Orthorhombic Ni2Pd2Si from first principles

This crystal was built from Pd4Si (Cmmm) by making a 2 + 2 superlattice of Pd and Ni (001) planes.

How was it computed?
r2SCAN: meta-GGA DFT (VASP), gave the structure
PBEsol: plane-wave DFT (VASP), relaxed for itself
PET-OMat-S: machine-learned potential, relaxed for itself

Computing times, on virtual CPUs of a shared Intel Xeon server
Method | k-points | One run
r2SCAN (VASP) | 8×8×4 | 2.8 min on 6 CPUs
PBEsol (VASP) | 8×8×4 | 3 min on 1 CPU
PET-OMat-S | n/a | under 1 s on 1 CPU
One run is the wall time to compute the 10-atom cell from scratch, at fixed geometry with those k-points, plus any analysis of its bands, orbitals and charges, which differs between methods.

The properties listed below are for a state with no moment on Ni. Optical values are for the mean permittivity over polarisations, from direct transitions, broadened by 0.1 eV or more, and lack excitons, local fields and phonons. They have a k-mesh of their own (12×12×6), which can leave them a few per cent off. Free electrons have Gaussian fillings of 0.2 eV here, and an assumed damping of 0.1 eV. In tests on known metals, the reflectance of orange or red light was typically 5 points off, but up to 30 in coloured ones such as copper and gold. In tests on known crystals, the index and extinction at 193 nm were typically 0.1 off, and at times 0.6.

Where are the atoms?
data_Ni2Pd2Si
_symmetry_space_group_name_H-M 'Cmm2'
_symmetry_Int_Tables_number 35
_cell_length_a 3.828
_cell_length_b 9.64
_cell_length_c 7.261
_cell_angle_alpha 90
_cell_angle_beta 90
_cell_angle_gamma 90
loop_
_atom_site_label
_atom_site_fract_x
_atom_site_fract_y
_atom_site_fract_z
Si1 0 0 0.982
Si2 0 0 0.5164
Ni1 0 0.356 0.9813
Pd1 0 0.3549 0.5187
Ni2 0 0.1592 0.7628
Pd2 0 0.1465 0.238

What does the calculation predict?
Property | Method and value
Formation energy (eV/atom) | r2SCAN gives −0.273, PBEsol gives −0.312, PET-OMat-S gives −0.292
Volume per atom (Å³) | r2SCAN gives 13.40, PBEsol gives 13.18, PET-OMat-S gives 13.71
Reflectance at 589 nm (%) | r2SCAN gives 56.6, PBEsol gives 56.2
Refractive index at 589 nm | r2SCAN gives 2.54, PBEsol gives 2.55
Extinction coefficient at 193 nm | r2SCAN gives 1.75, PBEsol gives 1.73
Bulk modulus (GPa) | PET-OMat-S gives 163

It has no band gap in r2SCAN, and the states at the Fermi level are mainly Ni d and Pd d.

What is known of its stability?
At 0 K, PET-OMat-S finds no imaginary vibration in a supercell of 40 atoms.